Magnetic moments of LiMnIrO4 (Imma)

The starting structure is that of LiRhTiO4 (Imma), with Ti replaced by Mn, and Rh replaced by Ir.

VASP relaxed the atoms and the lattice in PBE+U, with PBE PAW potentials (Li_sv, O, Mn_pv, Ir), a 520 eV cutoff, Gaussian smearing of 0.05 eV, U = 3.9 eV on Mn d and 5×5×5 k-points along the computed cell's own vectors. r2SCAN was run once at that geometry, with no U, from the same starting spins. The spins are collinear and spin–orbit coupling is left out, so no moment has an orbital part. An atom's moment is the part within a sphere round it, so the atoms' moments needn't add up to the cell's. In a test, such moments on V to Ni lay typically 0.2 to 0.4 μB from measured ordered moments. In a test, a search of spin orders like the one below ended with antiparallel spins for three in four known antiferromagnets, and with parallel ones for seven in eight ferromagnets.

Computing times, on virtual CPUs of a shared server
Method | k-points | Work | Runs | Total CPU time
PBE+U (VASP) | 5×5×5 | 1 cell of 14 atoms, relaxed | 6 | 12 h
r2SCAN (VASP) | 5×5×5 | 1 cell of 14 atoms, fixed geometry | 1 | 2.5 h
A total includes any relaxation, mostly from another method's geometry, and further runs for band edges, spin states, other properties or references, whose cells and meshes can differ.

In a metal, r2SCAN tends to overstate moments. The PBE+U formation energy is against the pure elements, each relaxed by the same method but with no U on Mn. It includes the fitted corrections of Wang et al. (2021) that the Materials Project uses: −0.687 eV for each O and −1.668 eV for each Mn. In a test on known compounds, such values lay typically 0.05 eV per atom from measured enthalpies, and over 0.18 in one case of ten. It doesn't show whether the crystal is stable against other compounds.

The crystal is orthorhombic, Imma (No. 74), with a = 5.893 Å, b = 6.242 Å, c = 8.693 Å. These and the sites are of the conventional cell, and the computed one has 14 atoms.

Element | Site | Position | Spin moment in PBE+U (μB) | Spin moment in r2SCAN (μB)
Li | 4e | 0, 1/4, 0.6404 | 0.00 | 0.00
O | 8h | 0, 0.0351, 0.2330 | −0.10 | −0.06
O | 8i | 0.2189, 3/4, 0.0093 | −0.08 | −0.09
Mn | 4c | 1/4, 1/4, 1/4 | 4.00 | 3.81
Ir | 4a | 0, 0, 0 | −0.62 | −0.60

Net spin moment of the 14-atom cell: PBE+U gives 6.14 μB, r2SCAN gives 6.00 μB
Formation energy: PBE+U gives −1.740 eV/atom
Volume: PBE+U gives 11.42 Å³ per atom

In PBE+U the state given has antiparallel spins that don't cancel, and no gap or one of under 0.1 eV. Its spins started with sizes of 5 μB on Mn and 1 μB on Ir. The crystal was first relaxed from a start with parallel spins, and two other patterns of signs were then tried at that geometry. The first state is the one given. The nearest other had antiparallel spins that cancel, and lay 4 meV per atom of Ir or Mn above it. So small a difference leaves the true order open. The relaxation kept the symmetry of the atoms and their starting spins. Any distortions of under 0.02 Å were then averaged out.